Relaxed structures: InGa3As4

Biaxial strain was applied to InGa3As4 in the (010) plane. Positive strain is tensile. Indices refer to the conventional cell of the ordered crystal (Pmm2). On the cubic axes of the simpler crystal in which Ga and In aren't told apart, (010) is of the type {110}. The atoms and the rest of the lattice relaxed, so that the only stress is the imposed one.

InGa3As4 (Pmm2), relaxed in HSE06 (our DFT code):
{"group": "Pmm2", "cell": {"a": 4.087, "b": 8.195, "c": 5.789}, "sites": [["As", "1a", 0, 0, 0.2214], ["As", "1b", 0, 0.5, 0.2581], ["As", "2h", 0.5, 0.2621, 0.7593], ["Ga", "1d", 0.5, 0.5, 0.5019], ["Ga", "2g", 0, 0.2578, 0.0002], ["In", "1c", 0.5, 0, 0.4997]]}

InGa3As4 (Pmm2), relaxed in LDA (GPAW):
{"group": "Pmm2", "cell": {"a": 4.047, "b": 8.112, "c": 5.722}, "sites": [["As", "1a", 0, 0, 0.2228], ["As", "1b", 0, 0.5, 0.2578], ["As", "2h", 0.5, 0.2614, 0.7587], ["Ga", "1d", 0.5, 0.5, 0.5015], ["Ga", "2g", 0, 0.2575, 0.0003], ["In", "1c", 0.5, 0, 0.4999]]}

InGa3As4 (Pmm2), relaxed in vdW-DF3-opt2 (Quantum ESPRESSO):
{"group": "Pmm2", "cell": {"a": 4.087, "b": 8.206, "c": 5.791}, "sites": [["As", "1a", 0, 0, 0.2202], ["As", "1b", 0, 0.5, 0.2583], ["As", "2h", 0.5, 0.2625, 0.7592], ["Ga", "1d", 0.5, 0.5, 0.502], ["Ga", "2g", 0, 0.2581, 0.0005], ["In", "1c", 0.5, 0, 0.5001]]}

InGa3As4 (Pmm2), relaxed in HISS (our DFT code):
{"group": "Pmm2", "cell": {"a": 4.055, "b": 8.127, "c": 5.756}, "sites": [["As", "1a", 0, 0, 0.2217], ["As", "1b", 0, 0.5, 0.258], ["As", "2h", 0.5, 0.2623, 0.7592], ["Ga", "1d", 0.5, 0.5, 0.5016], ["Ga", "2g", 0, 0.2578, 0.0002], ["In", "1c", 0.5, 0, 0.4999]]}

InGa3As4 (Pmm2), relaxed in AM05 (SIESTA):
{"group": "Pmm2", "cell": {"a": 4.108, "b": 8.237, "c": 5.812}, "sites": [["As", "1a", 0, 0, 0.2213], ["As", "1b", 0, 0.5, 0.2582], ["As", "2h", 0.5, 0.2621, 0.7593], ["Ga", "1d", 0.5, 0.5, 0.5018], ["Ga", "2g", 0, 0.2579, 0.0003], ["In", "1c", 0.5, 0, 0.4997]]}

InGa3As4 (Pmm2), -1% biaxial strain in the (010) plane, relaxed in HSE06 (our DFT code):
{"group": "Pmm2", "cell": {"a": 4.047, "b": 8.243, "c": 5.731}, "sites": [["As", "1a", 0, 0, 0.2198], ["As", "1b", 0, 0.5, 0.2571], ["As", "2h", 0.5, 0.2623, 0.7582], ["Ga", "1d", 0.5, 0.5, 0.5026], ["Ga", "2g", 0, 0.2577, 0.0013], ["In", "1c", 0.5, 0, 0.5015]]}

InGa3As4 (Pmm2), -1% biaxial strain in the (010) plane, relaxed in PBEsol (our DFT code):
{"group": "Pmm2", "cell": {"a": 4.031, "b": 8.217, "c": 5.703}, "sites": [["As", "1a", 0, 0, 0.2186], ["As", "1b", 0, 0.5, 0.2573], ["As", "2h", 0.5, 0.2626, 0.7584], ["Ga", "1d", 0.5, 0.5, 0.5025], ["Ga", "2g", 0, 0.258, 0.0015], ["In", "1c", 0.5, 0, 0.5018]]}

InGa3As4 (Pmm2), -1% biaxial strain in the (010) plane, relaxed in r2SCAN (our DFT code):
{"group": "Pmm2", "cell": {"a": 4.038, "b": 8.228, "c": 5.72}, "sites": [["As", "1a", 0, 0, 0.2184], ["As", "1b", 0, 0.5, 0.2575], ["As", "2h", 0.5, 0.2629, 0.7586], ["Ga", "1d", 0.5, 0.5, 0.5028], ["Ga", "2g", 0, 0.2581, 0.0013], ["In", "1c", 0.5, 0, 0.5016]]}

InGa3As4 (Pmm2), -1% biaxial strain in the (010) plane, relaxed in LDA (GPAW):
{"group": "Pmm2", "cell": {"a": 4.006, "b": 8.165, "c": 5.665}, "sites": [["As", "1a", 0, 0, 0.2212], ["As", "1b", 0, 0.5, 0.2566], ["As", "2h", 0.5, 0.2615, 0.7575], ["Ga", "1d", 0.5, 0.5, 0.5024], ["Ga", "2g", 0, 0.2574, 0.0015], ["In", "1c", 0.5, 0, 0.5018]]}

InGa3As4 (Pmm2), -1% biaxial strain in the (010) plane, relaxed in vdW-DF3-opt2 (Quantum ESPRESSO):
{"group": "Pmm2", "cell": {"a": 4.046, "b": 8.254, "c": 5.733}, "sites": [["As", "1a", 0, 0, 0.2186], ["As", "1b", 0, 0.5, 0.2573], ["As", "2h", 0.5, 0.2626, 0.7582], ["Ga", "1d", 0.5, 0.5, 0.5028], ["Ga", "2g", 0, 0.2581, 0.0015], ["In", "1c", 0.5, 0, 0.5019]]}

InGa3As4 (Pmm2), -1% biaxial strain in the (010) plane, relaxed in r2SCAN+D4 (our DFT code):
{"group": "Pmm2", "cell": {"a": 4.022, "b": 8.199, "c": 5.699}, "sites": [["As", "1a", 0, 0, 0.2182], ["As", "1b", 0, 0.5, 0.2575], ["As", "2h", 0.5, 0.2629, 0.7585], ["Ga", "1d", 0.5, 0.5, 0.5026], ["Ga", "2g", 0, 0.2581, 0.0014], ["In", "1c", 0.5, 0, 0.5018]]}

InGa3As4 (Pmm2), -1% biaxial strain in the (010) plane, relaxed in HISS (our DFT code):
{"group": "Pmm2", "cell": {"a": 4.014, "b": 8.172, "c": 5.698}, "sites": [["As", "1a", 0, 0, 0.2202], ["As", "1b", 0, 0.5, 0.257], ["As", "2h", 0.5, 0.2625, 0.7582], ["Ga", "1d", 0.5, 0.5, 0.5023], ["Ga", "2g", 0, 0.2577, 0.0012], ["In", "1c", 0.5, 0, 0.5018]]}

InGa3As4 (Pmm2), -1% biaxial strain in the (010) plane, relaxed in AM05 (SIESTA):
{"group": "Pmm2", "cell": {"a": 4.067, "b": 8.286, "c": 5.754}, "sites": [["As", "1a", 0, 0, 0.2197], ["As", "1b", 0, 0.5, 0.2572], ["As", "2h", 0.5, 0.2623, 0.7582], ["Ga", "1d", 0.5, 0.5, 0.5026], ["Ga", "2g", 0, 0.2579, 0.0014], ["In", "1c", 0.5, 0, 0.5014]]}

InGa3As4 (Pmm2), -0.5% biaxial strain in the (010) plane, relaxed in HSE06 (our DFT code):
{"group": "Pmm2", "cell": {"a": 4.067, "b": 8.218, "c": 5.76}, "sites": [["As", "1a", 0, 0, 0.2206], ["As", "1b", 0, 0.5, 0.2576], ["As", "2h", 0.5, 0.2622, 0.7587], ["Ga", "1d", 0.5, 0.5, 0.5022], ["Ga", "2g", 0, 0.2578, 0.0007], ["In", "1c", 0.5, 0, 0.5006]]}

InGa3As4 (Pmm2), -0.5% biaxial strain in the (010) plane, relaxed in PBEsol (our DFT code):
{"group": "Pmm2", "cell": {"a": 4.051, "b": 8.191, "c": 5.732}, "sites": [["As", "1a", 0, 0, 0.2195], ["As", "1b", 0, 0.5, 0.2579], ["As", "2h", 0.5, 0.2626, 0.759], ["Ga", "1d", 0.5, 0.5, 0.5021], ["Ga", "2g", 0, 0.2581, 0.0009], ["In", "1c", 0.5, 0, 0.5008]]}

InGa3As4 (Pmm2), -0.5% biaxial strain in the (010) plane, relaxed in r2SCAN (our DFT code):
{"group": "Pmm2", "cell": {"a": 4.058, "b": 8.203, "c": 5.749}, "sites": [["As", "1a", 0, 0, 0.2192], ["As", "1b", 0, 0.5, 0.2581], ["As", "2h", 0.5, 0.2628, 0.7591], ["Ga", "1d", 0.5, 0.5, 0.5024], ["Ga", "2g", 0, 0.2581, 0.0008], ["In", "1c", 0.5, 0, 0.5006]]}

InGa3As4 (Pmm2), -0.5% biaxial strain in the (010) plane, relaxed in LDA (GPAW):
{"group": "Pmm2", "cell": {"a": 4.027, "b": 8.138, "c": 5.694}, "sites": [["As", "1a", 0, 0, 0.222], ["As", "1b", 0, 0.5, 0.2572], ["As", "2h", 0.5, 0.2615, 0.7582], ["Ga", "1d", 0.5, 0.5, 0.5019], ["Ga", "2g", 0, 0.2575, 0.0009], ["In", "1c", 0.5, 0, 0.5008]]}

InGa3As4 (Pmm2), -0.5% biaxial strain in the (010) plane, relaxed in vdW-DF3-opt2 (Quantum ESPRESSO):
{"group": "Pmm2", "cell": {"a": 4.066, "b": 8.23, "c": 5.762}, "sites": [["As", "1a", 0, 0, 0.2194], ["As", "1b", 0, 0.5, 0.2578], ["As", "2h", 0.5, 0.2626, 0.7587], ["Ga", "1d", 0.5, 0.5, 0.5024], ["Ga", "2g", 0, 0.2581, 0.001], ["In", "1c", 0.5, 0, 0.501]]}

InGa3As4 (Pmm2), -0.5% biaxial strain in the (010) plane, relaxed in r2SCAN+D4 (our DFT code):
{"group": "Pmm2", "cell": {"a": 4.042, "b": 8.174, "c": 5.728}, "sites": [["As", "1a", 0, 0, 0.219], ["As", "1b", 0, 0.5, 0.2581], ["As", "2h", 0.5, 0.2629, 0.7591], ["Ga", "1d", 0.5, 0.5, 0.5022], ["Ga", "2g", 0, 0.2582, 0.0008], ["In", "1c", 0.5, 0, 0.5009]]}

InGa3As4 (Pmm2), -0.5% biaxial strain in the (010) plane, relaxed in HISS (our DFT code):
{"group": "Pmm2", "cell": {"a": 4.035, "b": 8.149, "c": 5.727}, "sites": [["As", "1a", 0, 0, 0.2209], ["As", "1b", 0, 0.5, 0.2575], ["As", "2h", 0.5, 0.2624, 0.7587], ["Ga", "1d", 0.5, 0.5, 0.5019], ["Ga", "2g", 0, 0.2577, 0.0007], ["In", "1c", 0.5, 0, 0.5008]]}

InGa3As4 (Pmm2), -0.5% biaxial strain in the (010) plane, relaxed in AM05 (SIESTA):
{"group": "Pmm2", "cell": {"a": 4.087, "b": 8.261, "c": 5.783}, "sites": [["As", "1a", 0, 0, 0.2206], ["As", "1b", 0, 0.5, 0.2577], ["As", "2h", 0.5, 0.2622, 0.7587], ["Ga", "1d", 0.5, 0.5, 0.5021], ["Ga", "2g", 0, 0.2579, 0.0008], ["In", "1c", 0.5, 0, 0.5005]]}

InGa3As4 (Pmm2), +0.5% biaxial strain in the (010) plane, relaxed in HSE06 (our DFT code):
{"group": "Pmm2", "cell": {"a": 4.108, "b": 8.173, "c": 5.818}, "sites": [["As", "1a", 0, 0, 0.2221], ["As", "1b", 0, 0.5, 0.2586], ["As", "2h", 0.5, 0.2621, 0.7597], ["Ga", "1d", 0.5, 0.5, 0.5016], ["Ga", "2g", 0, 0.2578, 0.9998], ["In", "1c", 0.5, 0, 0.4988]]}

InGa3As4 (Pmm2), +0.5% biaxial strain in the (010) plane, relaxed in PBEsol (our DFT code):
{"group": "Pmm2", "cell": {"a": 4.092, "b": 8.142, "c": 5.79}, "sites": [["As", "1a", 0, 0, 0.2211], ["As", "1b", 0, 0.5, 0.2589], ["As", "2h", 0.5, 0.2624, 0.76], ["Ga", "1d", 0.5, 0.5, 0.5014], ["Ga", "2g", 0, 0.2582, 0.9998], ["In", "1c", 0.5, 0, 0.499]]}

InGa3As4 (Pmm2), +0.5% biaxial strain in the (010) plane, relaxed in r2SCAN (our DFT code):
{"group": "Pmm2", "cell": {"a": 4.099, "b": 8.158, "c": 5.806}, "sites": [["As", "1a", 0, 0, 0.2207], ["As", "1b", 0, 0.5, 0.259], ["As", "2h", 0.5, 0.2626, 0.7601], ["Ga", "1d", 0.5, 0.5, 0.5018], ["Ga", "2g", 0, 0.2582, 0.9998], ["In", "1c", 0.5, 0, 0.4988]]}

InGa3As4 (Pmm2), +0.5% biaxial strain in the (010) plane, relaxed in LDA (GPAW):
{"group": "Pmm2", "cell": {"a": 4.067, "b": 8.087, "c": 5.751}, "sites": [["As", "1a", 0, 0, 0.2236], ["As", "1b", 0, 0.5, 0.2584], ["As", "2h", 0.5, 0.2614, 0.7593], ["Ga", "1d", 0.5, 0.5, 0.5011], ["Ga", "2g", 0, 0.2576, 0.9997], ["In", "1c", 0.5, 0, 0.499]]}

InGa3As4 (Pmm2), +0.5% biaxial strain in the (010) plane, relaxed in vdW-DF3-opt2 (Quantum ESPRESSO):
{"group": "Pmm2", "cell": {"a": 4.107, "b": 8.18, "c": 5.82}, "sites": [["As", "1a", 0, 0, 0.2212], ["As", "1b", 0, 0.5, 0.2589], ["As", "2h", 0.5, 0.2624, 0.7598], ["Ga", "1d", 0.5, 0.5, 0.5016], ["Ga", "2g", 0, 0.2582, 0.9999], ["In", "1c", 0.5, 0, 0.499]]}

InGa3As4 (Pmm2), +0.5% biaxial strain in the (010) plane, relaxed in r2SCAN+D4 (our DFT code):
{"group": "Pmm2", "cell": {"a": 4.083, "b": 8.127, "c": 5.785}, "sites": [["As", "1a", 0, 0, 0.2205], ["As", "1b", 0, 0.5, 0.259], ["As", "2h", 0.5, 0.2627, 0.7602], ["Ga", "1d", 0.5, 0.5, 0.5016], ["Ga", "2g", 0, 0.2582, 0.9998], ["In", "1c", 0.5, 0, 0.499]]}

InGa3As4 (Pmm2), +0.5% biaxial strain in the (010) plane, relaxed in HISS (our DFT code):
{"group": "Pmm2", "cell": {"a": 4.075, "b": 8.105, "c": 5.785}, "sites": [["As", "1a", 0, 0, 0.2224], ["As", "1b", 0, 0.5, 0.2584], ["As", "2h", 0.5, 0.2622, 0.7597], ["Ga", "1d", 0.5, 0.5, 0.5014], ["Ga", "2g", 0, 0.2578, 0.9997], ["In", "1c", 0.5, 0, 0.499]]}

InGa3As4 (Pmm2), +0.5% biaxial strain in the (010) plane, relaxed in AM05 (SIESTA):
{"group": "Pmm2", "cell": {"a": 4.129, "b": 8.214, "c": 5.841}, "sites": [["As", "1a", 0, 0, 0.222], ["As", "1b", 0, 0.5, 0.2586], ["As", "2h", 0.5, 0.2621, 0.7597], ["Ga", "1d", 0.5, 0.5, 0.5014], ["Ga", "2g", 0, 0.258, 0.9998], ["In", "1c", 0.5, 0, 0.4989]]}

InGa3As4 (Pmm2), +1% biaxial strain in the (010) plane, relaxed in HSE06 (our DFT code):
{"group": "Pmm2", "cell": {"a": 4.128, "b": 8.152, "c": 5.847}, "sites": [["As", "1a", 0, 0, 0.2227], ["As", "1b", 0, 0.5, 0.259], ["As", "2h", 0.5, 0.262, 0.7602], ["Ga", "1d", 0.5, 0.5, 0.5014], ["Ga", "2g", 0, 0.2579, 0.9993], ["In", "1c", 0.5, 0, 0.4979]]}

InGa3As4 (Pmm2), +1% biaxial strain in the (010) plane, relaxed in PBEsol (our DFT code):
{"group": "Pmm2", "cell": {"a": 4.112, "b": 8.119, "c": 5.818}, "sites": [["As", "1a", 0, 0, 0.222], ["As", "1b", 0, 0.5, 0.2595], ["As", "2h", 0.5, 0.2624, 0.7607], ["Ga", "1d", 0.5, 0.5, 0.5008], ["Ga", "2g", 0, 0.2582, 0.9992], ["In", "1c", 0.5, 0, 0.498]]}

InGa3As4 (Pmm2), +1% biaxial strain in the (010) plane, relaxed in r2SCAN (our DFT code):
{"group": "Pmm2", "cell": {"a": 4.119, "b": 8.137, "c": 5.835}, "sites": [["As", "1a", 0, 0, 0.2213], ["As", "1b", 0, 0.5, 0.2594], ["As", "2h", 0.5, 0.2625, 0.7605], ["Ga", "1d", 0.5, 0.5, 0.5016], ["Ga", "2g", 0, 0.2582, 0.9994], ["In", "1c", 0.5, 0, 0.4979]]}

InGa3As4 (Pmm2), +1% biaxial strain in the (010) plane, relaxed in LDA (GPAW):
{"group": "Pmm2", "cell": {"a": 4.087, "b": 8.064, "c": 5.779}, "sites": [["As", "1a", 0, 0, 0.2243], ["As", "1b", 0, 0.5, 0.2589], ["As", "2h", 0.5, 0.2613, 0.7599], ["Ga", "1d", 0.5, 0.5, 0.5007], ["Ga", "2g", 0, 0.2577, 0.9991], ["In", "1c", 0.5, 0, 0.498]]}

InGa3As4 (Pmm2), +1% biaxial strain in the (010) plane, relaxed in vdW-DF3-opt2 (Quantum ESPRESSO):
{"group": "Pmm2", "cell": {"a": 4.128, "b": 8.154, "c": 5.849}, "sites": [["As", "1a", 0, 0, 0.2221], ["As", "1b", 0, 0.5, 0.2594], ["As", "2h", 0.5, 0.2623, 0.7605], ["Ga", "1d", 0.5, 0.5, 0.5011], ["Ga", "2g", 0, 0.2582, 0.9993], ["In", "1c", 0.5, 0, 0.498]]}

InGa3As4 (Pmm2), +1% biaxial strain in the (010) plane, relaxed in r2SCAN+D4 (our DFT code):
{"group": "Pmm2", "cell": {"a": 4.103, "b": 8.106, "c": 5.814}, "sites": [["As", "1a", 0, 0, 0.2212], ["As", "1b", 0, 0.5, 0.2595], ["As", "2h", 0.5, 0.2626, 0.7606], ["Ga", "1d", 0.5, 0.5, 0.5013], ["Ga", "2g", 0, 0.2583, 0.9993], ["In", "1c", 0.5, 0, 0.4981]]}

InGa3As4 (Pmm2), +1% biaxial strain in the (010) plane, relaxed in HISS (our DFT code):
{"group": "Pmm2", "cell": {"a": 4.095, "b": 8.085, "c": 5.813}, "sites": [["As", "1a", 0, 0, 0.223], ["As", "1b", 0, 0.5, 0.2588], ["As", "2h", 0.5, 0.2621, 0.7601], ["Ga", "1d", 0.5, 0.5, 0.5011], ["Ga", "2g", 0, 0.2578, 0.9993], ["In", "1c", 0.5, 0, 0.4982]]}

InGa3As4 (Pmm2), +1% biaxial strain in the (010) plane, relaxed in AM05 (SIESTA):
{"group": "Pmm2", "cell": {"a": 4.149, "b": 8.194, "c": 5.871}, "sites": [["As", "1a", 0, 0, 0.2228], ["As", "1b", 0, 0.5, 0.2592], ["As", "2h", 0.5, 0.262, 0.7603], ["Ga", "1d", 0.5, 0.5, 0.501], ["Ga", "2g", 0, 0.258, 0.9992], ["In", "1c", 0.5, 0, 0.4979]]}

InGa3As4 (Pmm2), +1% biaxial strain in the (010) plane, other dimensions held, relaxed in HSE06 (our DFT code):
{"group": "Pmm2", "cell": {"a": 4.128, "b": 8.195, "c": 5.847}, "sites": [["As", "1a", 0, 0, 0.2225], ["As", "1b", 0, 0.5, 0.2586], ["As", "2h", 0.5, 0.2619, 0.7598], ["Ga", "1d", 0.5, 0.5, 0.5018], ["Ga", "2g", 0, 0.2578, 0.9996], ["In", "1c", 0.5, 0, 0.4984]]}

InGa3As4 (Pmm2), +1% biaxial strain in the (010) plane, other dimensions held, relaxed in PBEsol (our DFT code):
{"group": "Pmm2", "cell": {"a": 4.112, "b": 8.166, "c": 5.818}, "sites": [["As", "1a", 0, 0, 0.2215], ["As", "1b", 0, 0.5, 0.259], ["As", "2h", 0.5, 0.2624, 0.7602], ["Ga", "1d", 0.5, 0.5, 0.5013], ["Ga", "2g", 0, 0.2581, 0.9996], ["In", "1c", 0.5, 0, 0.4986]]}

InGa3As4 (Pmm2), +1% biaxial strain in the (010) plane, other dimensions held, relaxed in r2SCAN (our DFT code):
{"group": "Pmm2", "cell": {"a": 4.119, "b": 8.18, "c": 5.835}, "sites": [["As", "1a", 0, 0, 0.2211], ["As", "1b", 0, 0.5, 0.259], ["As", "2h", 0.5, 0.2625, 0.7601], ["Ga", "1d", 0.5, 0.5, 0.502], ["Ga", "2g", 0, 0.2581, 0.9997], ["In", "1c", 0.5, 0, 0.4983]]}

InGa3As4 (Pmm2), +1% biaxial strain in the (010) plane, other dimensions held, relaxed in LDA (GPAW):
{"group": "Pmm2", "cell": {"a": 4.087, "b": 8.113, "c": 5.779}, "sites": [["As", "1a", 0, 0, 0.2239], ["As", "1b", 0, 0.5, 0.2584], ["As", "2h", 0.5, 0.2613, 0.7594], ["Ga", "1d", 0.5, 0.5, 0.5011], ["Ga", "2g", 0, 0.2576, 0.9996], ["In", "1c", 0.5, 0, 0.4986]]}

InGa3As4 (Pmm2), +1% biaxial strain in the (010) plane, other dimensions held, relaxed in vdW-DF3-opt2 (Quantum ESPRESSO):
{"group": "Pmm2", "cell": {"a": 4.128, "b": 8.206, "c": 5.849}, "sites": [["As", "1a", 0, 0, 0.2216], ["As", "1b", 0, 0.5, 0.2589], ["As", "2h", 0.5, 0.2623, 0.7599], ["Ga", "1d", 0.5, 0.5, 0.5016], ["Ga", "2g", 0, 0.2581, 0.9997], ["In", "1c", 0.5, 0, 0.4986]]}

InGa3As4 (Pmm2), +1% biaxial strain in the (010) plane, other dimensions held, relaxed in r2SCAN+D4 (our DFT code):
{"group": "Pmm2", "cell": {"a": 4.103, "b": 8.15, "c": 5.814}, "sites": [["As", "1a", 0, 0, 0.2209], ["As", "1b", 0, 0.5, 0.2591], ["As", "2h", 0.5, 0.2626, 0.7602], ["Ga", "1d", 0.5, 0.5, 0.5017], ["Ga", "2g", 0, 0.2582, 0.9997], ["In", "1c", 0.5, 0, 0.4986]]}

InGa3As4 (Pmm2), +1% biaxial strain in the (010) plane, other dimensions held, relaxed in HISS (our DFT code):
{"group": "Pmm2", "cell": {"a": 4.095, "b": 8.127, "c": 5.813}, "sites": [["As", "1a", 0, 0, 0.2227], ["As", "1b", 0, 0.5, 0.2585], ["As", "2h", 0.5, 0.2621, 0.7597], ["Ga", "1d", 0.5, 0.5, 0.5015], ["Ga", "2g", 0, 0.2577, 0.9996], ["In", "1c", 0.5, 0, 0.4986]]}

InGa3As4 (Pmm2), +1% biaxial strain in the (010) plane, other dimensions held, relaxed in AM05 (SIESTA):
{"group": "Pmm2", "cell": {"a": 4.149, "b": 8.237, "c": 5.871}, "sites": [["As", "1a", 0, 0, 0.2225], ["As", "1b", 0, 0.5, 0.2587], ["As", "2h", 0.5, 0.262, 0.7598], ["Ga", "1d", 0.5, 0.5, 0.5014], ["Ga", "2g", 0, 0.2579, 0.9996], ["In", "1c", 0.5, 0, 0.4985]]}
